Relaxed structures: In2CO

In In2CO, every C atom was replaced by Si or Ge. Each began in the structure of In2CO, and the atoms and the lattice relaxed within its symmetry.

In2CO (R-3m), relaxed in AM05 (VASP):
{"group": "R-3m", "cell": {"a": 3.464, "c": 33.94}, "sites": [["C", "6c", 0, 0, 0.1234], ["In", "3a", 0, 0, 0], ["In", "3b", 0, 0, 0.5], ["In", "6c", 0, 0, 0.2392], ["O", "6c", 0, 0, 0.3031]]}

In2CO (R-3m), relaxed in LDA (SIESTA):
{"group": "R-3m", "cell": {"a": 3.444, "c": 33.797}, "sites": [["C", "6c", 0, 0, 0.1233], ["In", "3a", 0, 0, 0], ["In", "3b", 0, 0, 0.5], ["In", "6c", 0, 0, 0.2394], ["O", "6c", 0, 0, 0.3033]]}

In2SiO (R-3m), relaxed in PBEsol (our DFT code):
{"group": "R-3m", "cell": {"a": 3.649, "c": 39.075}, "sites": [["In", "3a", 0, 0, 0], ["In", "3b", 0, 0, 0.5], ["In", "6c", 0, 0, 0.2541], ["O", "6c", 0, 0, 0.3088], ["Si", "6c", 0, 0, 0.1213]]}

In2SiO (R-3m), relaxed in AM05 (VASP):
{"group": "R-3m", "cell": {"a": 3.651, "c": 39.076}, "sites": [["In", "3a", 0, 0, 0], ["In", "3b", 0, 0, 0.5], ["In", "6c", 0, 0, 0.2537], ["O", "6c", 0, 0, 0.3086], ["Si", "6c", 0, 0, 0.1215]]}

In2SiO (R-3m), relaxed in HSE06 (our DFT code):
{"group": "R-3m", "cell": {"a": 3.683, "c": 38.87}, "sites": [["In", "3a", 0, 0, 0], ["In", "3b", 0, 0, 0.5], ["In", "6c", 0, 0, 0.2542], ["O", "6c", 0, 0, 0.3088], ["Si", "6c", 0, 0, 0.1205]]}

In2SiO (R-3m), relaxed in LDA (SIESTA):
{"group": "R-3m", "cell": {"a": 3.631, "c": 38.938}, "sites": [["In", "3a", 0, 0, 0], ["In", "3b", 0, 0, 0.5], ["In", "6c", 0, 0, 0.254], ["O", "6c", 0, 0, 0.3089], ["Si", "6c", 0, 0, 0.1213]]}

In2GeO (R-3m), unstable to distortion according to a learned potential, relaxed in PBEsol (our DFT code):
{"group": "R-3m", "cell": {"a": 3.233, "c": 50.018}, "sites": [["Ge", "6c", 0, 0, 0.1186], ["In", "3a", 0, 0, 0], ["In", "3b", 0, 0, 0.5], ["In", "6c", 0, 0, 0.2662], ["O", "6c", 0, 0, 0.3109]]}

In2GeO (R-3m), unstable to distortion according to a learned potential, relaxed in AM05 (VASP):
{"group": "R-3m", "cell": {"a": 3.233, "c": 50.07}, "sites": [["Ge", "6c", 0, 0, 0.1186], ["In", "3a", 0, 0, 0], ["In", "3b", 0, 0, 0.5], ["In", "6c", 0, 0, 0.266], ["O", "6c", 0, 0, 0.3109]]}

In2GeO (R-3m), unstable to distortion according to a learned potential, relaxed in BEEF-vdW (VASP):
{"group": "R-3m", "cell": {"a": 3.298, "c": 53.619}, "sites": [["Ge", "6c", 0, 0, 0.1213], ["In", "3a", 0, 0, 0], ["In", "3b", 0, 0, 0.5], ["In", "6c", 0, 0, 0.2694], ["O", "6c", 0, 0, 0.3122]]}

In2GeO (R-3m), unstable to distortion according to a learned potential, relaxed in HSE06 (our DFT code):
{"group": "R-3m", "cell": {"a": 3.231, "c": 51.284}, "sites": [["Ge", "6c", 0, 0, 0.1197], ["In", "3a", 0, 0, 0], ["In", "3b", 0, 0, 0.5], ["In", "6c", 0, 0, 0.2679], ["O", "6c", 0, 0, 0.3116]]}

In2GeO (R-3m), unstable to distortion according to a learned potential, relaxed in LDA (SIESTA):
{"group": "R-3m", "cell": {"a": 3.217, "c": 49.69}, "sites": [["Ge", "6c", 0, 0, 0.1187], ["In", "3a", 0, 0, 0], ["In", "3b", 0, 0, 0.5], ["In", "6c", 0, 0, 0.2659], ["O", "6c", 0, 0, 0.3108]]}
